Relaxed structures: Sr6Pt2Au

Films of Sr6Pt2Au were cut with (10-10), (11-20) or (10-11) faces. Each has the bulk's composition, and bare surfaces. Indices refer to the conventional cell of the ordered crystal (P-31m). The in-plane lattice was held at the bulk's, and all atoms relaxed.

Sr6Pt2Au (P-31m), relaxed in r2SCAN+rVV10:
{"group": "P-31m", "cell": {"a": 7.475, "c": 7.101}, "sites": [["Au", "1b", 0, 0, 0.5], ["Pt", "2c", "1/3", "2/3", 0], ["Sr", "6k", 0, 0.3398, 0.2384]]}

The (10-10) surface of Sr6Pt2Au (P-31m), 12.9 Å film, relaxed in r2SCAN:
18
Lattice="7.522 0 0 0 7.1416 0 0 0 23.7997" pbc="T T F"
Pt 0 0 6.538
Sr 2.322 1.762 6.529
Sr 5.2 5.379 6.529
Sr 6.262 1.648 8.62
Au 3.761 3.571 8.628
Sr 1.26 5.494 8.62
Pt 0 0 10.838
Sr 2.467 1.713 10.85
Sr 5.055 5.429 10.85
Sr 6.228 1.713 12.95
Sr 1.294 5.429 12.95
Pt 3.761 0 12.961
Sr 2.501 1.648 15.18
Au 0 3.571 15.172
Sr 5.021 5.494 15.18
Pt 3.761 0 17.262
Sr 6.083 1.762 17.271
Sr 1.439 5.379 17.271

The (10-10) surface of Sr6Pt2Au (P-31m), 12.9 Å film, relaxed in PBEsol:
18
Lattice="7.4244 0 0 0 7.0338 0 0 0 23.7997" pbc="T T F"
Pt 0 0 6.605
Sr 2.306 1.721 6.605
Sr 5.118 5.313 6.605
Sr 6.194 1.632 8.669
Au 3.712 3.517 8.669
Sr 1.231 5.401 8.669
Pt 0 0 10.853
Sr 2.44 1.684 10.858
Sr 4.985 5.35 10.858
Pt 3.712 0 12.947
Sr 6.152 1.684 12.942
Sr 1.273 5.35 12.942
Sr 2.482 1.632 15.131
Au 0 3.517 15.131
Sr 4.943 5.401 15.131
Pt 3.712 0 17.195
Sr 6.019 1.721 17.195
Sr 1.406 5.313 17.195

The (10-10) surface of Sr6Pt2Au (P-31m), 12.9 Å film, relaxed in r2SCAN+rVV10:
18
Lattice="7.4758 0 0 0 7.0995 0 0 0 23.7997" pbc="T T F"
Sr 2.31 1.758 6.538
Sr 5.166 5.341 6.538
Pt 0 0 6.565
Sr 6.223 1.64 8.644
Au 3.738 3.55 8.641
Sr 1.253 5.46 8.644
Pt 0 0 10.85
Sr 2.451 1.711 10.853
Sr 5.025 5.388 10.853
Pt 3.738 0 12.95
Sr 6.189 1.711 12.947
Sr 1.287 5.388 12.947
Sr 2.485 1.64 15.156
Au 0 3.55 15.159
Sr 4.991 5.46 15.156
Pt 3.738 0 17.234
Sr 6.048 1.758 17.262
Sr 1.428 5.341 17.262

The (11-20) surface of Sr6Pt2Au (P-31m), 11.1 Å film, relaxed in r2SCAN:
27
Lattice="7.1416 0 0 0 13.0286 0 0 0 22.9474" pbc="T T F"
Sr 1.598 0 6.573
Sr 1.797 4.28 6.635
Sr 1.797 8.749 6.635
Pt 0.071 2.181 7.713
Pt 0.071 10.848 7.713
Au 3.545 6.514 7.903
Sr 5.406 0 8.822
Sr 5.503 4.292 8.966
Sr 5.503 8.737 8.966
Sr 1.686 2.189 10.204
Sr 1.686 10.839 10.204
Sr 1.72 6.514 10.357
Au 3.571 0 11.474
Pt 0 4.326 11.474
Pt 0 8.703 11.474
Sr 5.421 6.514 12.59
Sr 5.455 2.189 12.743
Sr 5.455 10.839 12.743
Sr 1.638 4.292 13.982
Sr 1.638 8.737 13.982
Sr 1.735 0 14.126
Au 3.597 6.514 15.045
Pt 7.071 2.181 15.234
Pt 7.071 10.848 15.234
Sr 5.345 4.28 16.312
Sr 5.345 8.749 16.312
Sr 5.543 0 16.375

The (11-20) surface of Sr6Pt2Au (P-31m), 11.1 Å film, relaxed in PBEsol:
27
Lattice="7.0338 0 0 0 12.8595 0 0 0 22.9474" pbc="T T F"
Sr 1.611 0 6.651
Sr 1.75 4.233 6.699
Sr 1.75 8.626 6.699
Pt 0.067 2.144 7.758
Pt 0.067 10.716 7.758
Au 3.499 6.43 7.927
Sr 5.337 0 8.882
Sr 5.408 4.23 9.006
Sr 5.408 8.63 9.006
Sr 1.66 2.162 10.218
Sr 1.66 10.697 10.218
Sr 1.699 6.43 10.363
Au 3.517 0 11.474
Pt 0 4.271 11.474
Pt 0 8.588 11.474
Sr 5.335 6.43 12.584
Sr 5.373 2.162 12.729
Sr 5.373 10.697 12.729
Sr 1.626 4.23 13.941
Sr 1.626 8.63 13.941
Sr 1.697 0 14.066
Au 3.535 6.43 15.02
Pt 6.967 2.144 15.189
Pt 6.967 10.716 15.189
Sr 5.284 4.233 16.248
Sr 5.284 8.626 16.248
Sr 5.422 0 16.297

The (11-20) surface of Sr6Pt2Au (P-31m), 11.1 Å film, relaxed in r2SCAN+rVV10:
27
Lattice="7.0995 0 0 0 12.9484 0 0 0 22.9474" pbc="T T F"
Sr 1.601 0 6.582
Sr 1.78 4.257 6.644
Sr 1.78 8.692 6.644
Pt 0.069 2.164 7.733
Pt 0.069 10.784 7.733
Au 3.523 6.474 7.916
Sr 5.371 0 8.839
Sr 5.463 4.264 8.977
Sr 5.463 8.685 8.977
Sr 1.684 2.176 10.21
Sr 1.684 10.772 10.21
Sr 1.716 6.474 10.363
Au 3.55 0 11.474
Pt 0 4.298 11.474
Pt 0 8.65 11.474
Sr 5.384 6.474 12.585
Sr 5.416 2.176 12.737
Sr 5.416 10.772 12.737
Sr 1.637 4.264 13.97
Sr 1.637 8.685 13.97
Sr 1.729 0 14.108
Au 3.576 6.474 15.031
Pt 7.031 2.164 15.215
Pt 7.031 10.784 15.215
Sr 5.319 4.257 16.304
Sr 5.319 8.692 16.304
Sr 5.499 0 16.366

The (10-11) surface of Sr6Pt2Au (P-31m), 9.5 Å film, relaxed in r2SCAN:
18
Lattice="10.3722 0.004 0 -2.7302 7.0091 0 0 0 21.52" pbc="T T F"
Sr 5.552 4.739 6.558
Sr -0.669 5.053 7.196
Pt 7.658 2.973 7.556
Sr 5.607 0.786 7.995
Au 2.455 0.913 8.403
Sr 9.672 1.068 8.684
Pt 4.898 5.928 9.144
Sr 2.807 3.831 9.626
Sr 7.013 4.073 10.239
Sr 0.071 6.759 11.281
Sr 4.276 7.001 11.894
Pt 2.186 4.904 12.377
Sr 0.142 2.755 12.836
Au 7.359 2.91 13.117
Sr 4.207 3.037 13.525
Pt 2.156 0.849 13.964
Sr 7.753 5.779 14.324
Sr 1.532 6.093 14.962

The (10-11) surface of Sr6Pt2Au (P-31m), 9.5 Å film, relaxed in PBEsol:
18
Lattice="10.2272 -0.0001 0 -2.6948 6.9181 0 0 0 21.52" pbc="T T F"
Sr 5.489 4.644 6.635
Sr -0.633 4.953 7.279
Pt 7.567 2.911 7.641
Sr 5.542 0.757 8.05
Au 2.43 0.916 8.358
Sr 9.559 1.022 8.734
Pt 4.843 5.823 9.182
Sr 2.769 3.764 9.647
Sr 6.918 3.991 10.289
Sr 0.062 6.696 11.231
Sr 6.906 0.005 11.873
Pt 2.138 4.864 12.338
Sr 0.117 2.747 12.786
Au 7.245 2.853 13.162
Sr 4.134 3.012 13.47
Pt 2.108 0.858 13.879
Sr 7.614 5.734 14.241
Sr 1.491 6.043 14.885

The (10-11) surface of Sr6Pt2Au (P-31m), 9.5 Å film, relaxed in r2SCAN+rVV10:
18
Lattice="10.3097 0.0045 0 -2.7134 6.9659 0 0 0 21.52" pbc="T T F"
Sr 5.504 4.711 6.561
Sr -0.652 5.017 7.189
Pt 7.606 2.958 7.573
Sr 5.563 0.785 8.012
Au 2.435 0.904 8.41
Sr 9.616 1.066 8.698
Pt 4.866 5.89 9.15
Sr 2.785 3.801 9.633
Sr 6.979 4.056 10.247
Sr 0.063 6.71 11.273
Sr 4.257 6.965 11.887
Pt 2.175 4.876 12.37
Sr 0.139 2.734 12.822
Au 7.32 2.896 13.11
Sr 4.192 3.015 13.508
Pt 2.149 0.842 13.947
Sr 7.693 5.749 14.331
Sr 1.538 6.055 14.959
